Relaxed structures: Ga3AlAs3Sb

Biaxial strain was applied to Ga3AlAs3Sb in the (0001) plane. Positive strain is tensile. Indices refer to the conventional cell of the ordered crystal (R3m). The atoms and the rest of the lattice relaxed, so that the only stress is the imposed one.

Ga3AlAs3Sb (R3m), relaxed in HSE06 (VASP):
{"group": "R3m", "cell": {"a": 4.095, "c": 40.223}, "sites": [["Al", "3a", 0, 0, 0.2539], ["As", "3a", 0, 0, 0.435], ["As", "3a", 0, 0, 0.6876], ["As", "3a", 0, 0, 0.9398], ["Ga", "3a", 0, 0, 0.0013], ["Ga", "3a", 0, 0, 0.4959], ["Ga", "3a", 0, 0, 0.7488], ["Sb", "3a", 0, 0, 0.1877]]}

Ga3AlAs3Sb (R3m), relaxed in PBEsol (VASP):
{"group": "R3m", "cell": {"a": 4.089, "c": 40.131}, "sites": [["Al", "3a", 0, 0, 0.2539], ["As", "3a", 0, 0, 0.4349], ["As", "3a", 0, 0, 0.6876], ["As", "3a", 0, 0, 0.94], ["Ga", "3a", 0, 0, 0.0014], ["Ga", "3a", 0, 0, 0.4958], ["Ga", "3a", 0, 0, 0.7488], ["Sb", "3a", 0, 0, 0.1876]]}

Ga3AlAs3Sb (R3m), relaxed in N12 (VASP):
{"group": "R3m", "cell": {"a": 4.073, "c": 39.986}, "sites": [["Al", "3a", 0, 0, 0.254], ["As", "3a", 0, 0, 0.4351], ["As", "3a", 0, 0, 0.6874], ["As", "3a", 0, 0, 0.9396], ["Ga", "3a", 0, 0, 0.0011], ["Ga", "3a", 0, 0, 0.496], ["Ga", "3a", 0, 0, 0.7487], ["Sb", "3a", 0, 0, 0.188]]}

Ga3AlAs3Sb (R3m), -2.4% biaxial strain in the (0001) plane, relaxed in HSE06 (VASP):
{"group": "R3m", "cell": {"a": 3.997, "c": 40.709}, "sites": [["Al", "3a", 0, 0, 0.7465], ["As", "3a", 0, 0, 0.0596], ["As", "3a", 0, 0, 0.3121], ["As", "3a", 0, 0, 0.5647], ["Ga", "3a", 0, 0, 0.2516], ["Ga", "3a", 0, 0, 0.5047], ["Ga", "3a", 0, 0, 0.9991], ["Sb", "3a", 0, 0, 0.8118]]}

Ga3AlAs3Sb (R3m), -2.4% biaxial strain in the (0001) plane, relaxed in PBEsol (VASP):
{"group": "R3m", "cell": {"a": 3.99, "c": 40.617}, "sites": [["Al", "3a", 0, 0, 0.7464], ["As", "3a", 0, 0, 0.0595], ["As", "3a", 0, 0, 0.312], ["As", "3a", 0, 0, 0.5648], ["Ga", "3a", 0, 0, 0.2516], ["Ga", "3a", 0, 0, 0.5049], ["Ga", "3a", 0, 0, 0.9989], ["Sb", "3a", 0, 0, 0.8119]]}

Ga3AlAs3Sb (R3m), -2.4% biaxial strain in the (0001) plane, relaxed in r2SCAN (VASP):
{"group": "R3m", "cell": {"a": 3.995, "c": 40.621}, "sites": [["Al", "3a", 0, 0, 0.7463], ["As", "3a", 0, 0, 0.0596], ["As", "3a", 0, 0, 0.3121], ["As", "3a", 0, 0, 0.5648], ["Ga", "3a", 0, 0, 0.2516], ["Ga", "3a", 0, 0, 0.5048], ["Ga", "3a", 0, 0, 0.999], ["Sb", "3a", 0, 0, 0.8119]]}

Ga3AlAs3Sb (R3m), -2.4% biaxial strain in the (0001) plane, relaxed in N12 (VASP):
{"group": "R3m", "cell": {"a": 3.975, "c": 40.453}, "sites": [["Al", "3a", 0, 0, 0.7464], ["As", "3a", 0, 0, 0.0598], ["As", "3a", 0, 0, 0.3121], ["As", "3a", 0, 0, 0.5648], ["Ga", "3a", 0, 0, 0.2516], ["Ga", "3a", 0, 0, 0.5048], ["Ga", "3a", 0, 0, 0.999], ["Sb", "3a", 0, 0, 0.8116]]}

Ga3AlAs3Sb (R3m), -1.2% biaxial strain in the (0001) plane, relaxed in HSE06 (VASP):
{"group": "R3m", "cell": {"a": 4.046, "c": 40.452}, "sites": [["Al", "3a", 0, 0, 0.7463], ["As", "3a", 0, 0, 0.0599], ["As", "3a", 0, 0, 0.3123], ["As", "3a", 0, 0, 0.5648], ["Ga", "3a", 0, 0, 0.2514], ["Ga", "3a", 0, 0, 0.5044], ["Ga", "3a", 0, 0, 0.9989], ["Sb", "3a", 0, 0, 0.8121]]}

Ga3AlAs3Sb (R3m), -1.2% biaxial strain in the (0001) plane, relaxed in PBEsol (VASP):
{"group": "R3m", "cell": {"a": 4.04, "c": 40.369}, "sites": [["Al", "3a", 0, 0, 0.2538], ["As", "3a", 0, 0, 0.4351], ["As", "3a", 0, 0, 0.6878], ["As", "3a", 0, 0, 0.9402], ["Ga", "3a", 0, 0, 0.0012], ["Ga", "3a", 0, 0, 0.4954], ["Ga", "3a", 0, 0, 0.7486], ["Sb", "3a", 0, 0, 0.1878]]}

Ga3AlAs3Sb (R3m), -1.2% biaxial strain in the (0001) plane, relaxed in r2SCAN (VASP):
{"group": "R3m", "cell": {"a": 4.044, "c": 40.393}, "sites": [["Al", "3a", 0, 0, 0.7462], ["As", "3a", 0, 0, 0.0599], ["As", "3a", 0, 0, 0.3122], ["As", "3a", 0, 0, 0.5649], ["Ga", "3a", 0, 0, 0.2514], ["Ga", "3a", 0, 0, 0.5045], ["Ga", "3a", 0, 0, 0.9988], ["Sb", "3a", 0, 0, 0.8122]]}

Ga3AlAs3Sb (R3m), -1.2% biaxial strain in the (0001) plane, relaxed in N12 (VASP):
{"group": "R3m", "cell": {"a": 4.024, "c": 40.226}, "sites": [["Al", "3a", 0, 0, 0.2538], ["As", "3a", 0, 0, 0.4351], ["As", "3a", 0, 0, 0.6877], ["As", "3a", 0, 0, 0.9399], ["Ga", "3a", 0, 0, 0.0011], ["Ga", "3a", 0, 0, 0.4956], ["Ga", "3a", 0, 0, 0.7486], ["Sb", "3a", 0, 0, 0.1881]]}

Ga3AlAs3Sb (R3m), +1.2% biaxial strain in the (0001) plane, relaxed in HSE06 (VASP):
{"group": "R3m", "cell": {"a": 4.144, "c": 40.012}, "sites": [["Al", "3a", 0, 0, 0.746], ["As", "3a", 0, 0, 0.0604], ["As", "3a", 0, 0, 0.3126], ["As", "3a", 0, 0, 0.5651], ["Ga", "3a", 0, 0, 0.251], ["Ga", "3a", 0, 0, 0.5038], ["Ga", "3a", 0, 0, 0.9986], ["Sb", "3a", 0, 0, 0.8126]]}

Ga3AlAs3Sb (R3m), +1.2% biaxial strain in the (0001) plane, relaxed in PBEsol (VASP):
{"group": "R3m", "cell": {"a": 4.138, "c": 39.902}, "sites": [["Al", "3a", 0, 0, 0.7459], ["As", "3a", 0, 0, 0.0603], ["As", "3a", 0, 0, 0.3126], ["As", "3a", 0, 0, 0.5652], ["Ga", "3a", 0, 0, 0.251], ["Ga", "3a", 0, 0, 0.5039], ["Ga", "3a", 0, 0, 0.9985], ["Sb", "3a", 0, 0, 0.8127]]}

Ga3AlAs3Sb (R3m), +1.2% biaxial strain in the (0001) plane, relaxed in r2SCAN (VASP):
{"group": "R3m", "cell": {"a": 4.142, "c": 39.969}, "sites": [["Al", "3a", 0, 0, 0.2541], ["As", "3a", 0, 0, 0.4349], ["As", "3a", 0, 0, 0.6874], ["As", "3a", 0, 0, 0.9396], ["Ga", "3a", 0, 0, 0.0015], ["Ga", "3a", 0, 0, 0.4961], ["Ga", "3a", 0, 0, 0.749], ["Sb", "3a", 0, 0, 0.1873]]}

Ga3AlAs3Sb (R3m), +1.2% biaxial strain in the (0001) plane, relaxed in N12 (VASP):
{"group": "R3m", "cell": {"a": 4.121, "c": 39.778}, "sites": [["Al", "3a", 0, 0, 0.7458], ["As", "3a", 0, 0, 0.0606], ["As", "3a", 0, 0, 0.3127], ["As", "3a", 0, 0, 0.5651], ["Ga", "3a", 0, 0, 0.2511], ["Ga", "3a", 0, 0, 0.5037], ["Ga", "3a", 0, 0, 0.9987], ["Sb", "3a", 0, 0, 0.8123]]}

Ga3AlAs3Sb (R3m), +2.4% biaxial strain in the (0001) plane, relaxed in HSE06 (VASP):
{"group": "R3m", "cell": {"a": 4.193, "c": 39.815}, "sites": [["Al", "3a", 0, 0, 0.7458], ["As", "3a", 0, 0, 0.0606], ["As", "3a", 0, 0, 0.3128], ["As", "3a", 0, 0, 0.5652], ["Ga", "3a", 0, 0, 0.2508], ["Ga", "3a", 0, 0, 0.5035], ["Ga", "3a", 0, 0, 0.9985], ["Sb", "3a", 0, 0, 0.8128]]}

Ga3AlAs3Sb (R3m), +2.4% biaxial strain in the (0001) plane, relaxed in PBEsol (VASP):
{"group": "R3m", "cell": {"a": 4.187, "c": 39.675}, "sites": [["Al", "3a", 0, 0, 0.7457], ["As", "3a", 0, 0, 0.0605], ["As", "3a", 0, 0, 0.3128], ["As", "3a", 0, 0, 0.5654], ["Ga", "3a", 0, 0, 0.2508], ["Ga", "3a", 0, 0, 0.5037], ["Ga", "3a", 0, 0, 0.9982], ["Sb", "3a", 0, 0, 0.8129]]}

Ga3AlAs3Sb (R3m), +2.4% biaxial strain in the (0001) plane, relaxed in r2SCAN (VASP):
{"group": "R3m", "cell": {"a": 4.192, "c": 39.766}, "sites": [["Al", "3a", 0, 0, 0.2543], ["As", "3a", 0, 0, 0.4348], ["As", "3a", 0, 0, 0.6873], ["As", "3a", 0, 0, 0.9394], ["Ga", "3a", 0, 0, 0.0016], ["Ga", "3a", 0, 0, 0.4964], ["Ga", "3a", 0, 0, 0.7492], ["Sb", "3a", 0, 0, 0.1871]]}

Ga3AlAs3Sb (R3m), +2.4% biaxial strain in the (0001) plane, relaxed in N12 (VASP):
{"group": "R3m", "cell": {"a": 4.17, "c": 39.576}, "sites": [["Al", "3a", 0, 0, 0.2543], ["As", "3a", 0, 0, 0.4348], ["As", "3a", 0, 0, 0.6872], ["As", "3a", 0, 0, 0.9392], ["Ga", "3a", 0, 0, 0.0014], ["Ga", "3a", 0, 0, 0.4965], ["Ga", "3a", 0, 0, 0.7491], ["Sb", "3a", 0, 0, 0.1875]]}

Ga3AlAs3Sb (R3m), +2.4% biaxial strain in the (0001) plane, other dimensions held, relaxed in HSE06 (VASP):
{"group": "R3m", "cell": {"a": 4.193, "c": 40.223}, "sites": [["Al", "3a", 0, 0, 0.746], ["As", "3a", 0, 0, 0.0605], ["As", "3a", 0, 0, 0.3126], ["As", "3a", 0, 0, 0.565], ["Ga", "3a", 0, 0, 0.2509], ["Ga", "3a", 0, 0, 0.5036], ["Ga", "3a", 0, 0, 0.9986], ["Sb", "3a", 0, 0, 0.8127]]}

Ga3AlAs3Sb (R3m), +2.4% biaxial strain in the (0001) plane, other dimensions held, relaxed in PBEsol (VASP):
{"group": "R3m", "cell": {"a": 4.187, "c": 40.13}, "sites": [["Al", "3a", 0, 0, 0.7459], ["As", "3a", 0, 0, 0.0604], ["As", "3a", 0, 0, 0.3126], ["As", "3a", 0, 0, 0.5652], ["Ga", "3a", 0, 0, 0.2509], ["Ga", "3a", 0, 0, 0.5038], ["Ga", "3a", 0, 0, 0.9984], ["Sb", "3a", 0, 0, 0.8128]]}

Ga3AlAs3Sb (R3m), +2.4% biaxial strain in the (0001) plane, other dimensions held, relaxed in r2SCAN (VASP):
{"group": "R3m", "cell": {"a": 4.192, "c": 40.181}, "sites": [["Al", "3a", 0, 0, 0.2541], ["As", "3a", 0, 0, 0.4349], ["As", "3a", 0, 0, 0.6874], ["As", "3a", 0, 0, 0.9396], ["Ga", "3a", 0, 0, 0.0015], ["Ga", "3a", 0, 0, 0.4963], ["Ga", "3a", 0, 0, 0.7491], ["Sb", "3a", 0, 0, 0.1872]]}

Ga3AlAs3Sb (R3m), +2.4% biaxial strain in the (0001) plane, other dimensions held, relaxed in N12 (VASP):
{"group": "R3m", "cell": {"a": 4.17, "c": 39.978}, "sites": [["Al", "3a", 0, 0, 0.2542], ["As", "3a", 0, 0, 0.435], ["As", "3a", 0, 0, 0.6873], ["As", "3a", 0, 0, 0.9394], ["Ga", "3a", 0, 0, 0.0013], ["Ga", "3a", 0, 0, 0.4964], ["Ga", "3a", 0, 0, 0.749], ["Sb", "3a", 0, 0, 0.1876]]}
